Relaxed structures: Sn2HfTiO6

In Sn2HfTiO6, every Ti atom was replaced by Zr or Ru. Each began in the structure of Sn2HfTiO6, and the atoms and the lattice relaxed within its symmetry.

Sn2HfZrO6 (P4/mmm), unstable to distortion according to a learned potential, relaxed in PBEsol (Quantum ESPRESSO):
{"group": "P4/mmm", "cell": {"a": 4.109, "c": 8.221}, "sites": [["Hf", "1d", 0.5, 0.5, 0.5], ["O", "2e", 0, 0.5, 0.5], ["O", "2f", 0, 0.5, 0], ["O", "2h", 0.5, 0.5, 0.2516], ["Sn", "2g", 0, 0, 0.2514], ["Zr", "1c", 0.5, 0.5, 0]]}

Sn2HfZrO6 (P4/mmm), held on the lattice of Sn2HfTiO6, relaxed in PBEsol (Quantum ESPRESSO):
{"group": "P4/mmm", "cell": {"a": 4.017, "c": 7.946}, "sites": [["Hf", "1d", 0.5, 0.5, 0.5], ["O", "2e", 0, 0.5, 0.5], ["O", "2f", 0, 0.5, 0], ["O", "2h", 0.5, 0.5, 0.2513], ["Sn", "2g", 0, 0, 0.2508], ["Zr", "1c", 0.5, 0.5, 0]]}
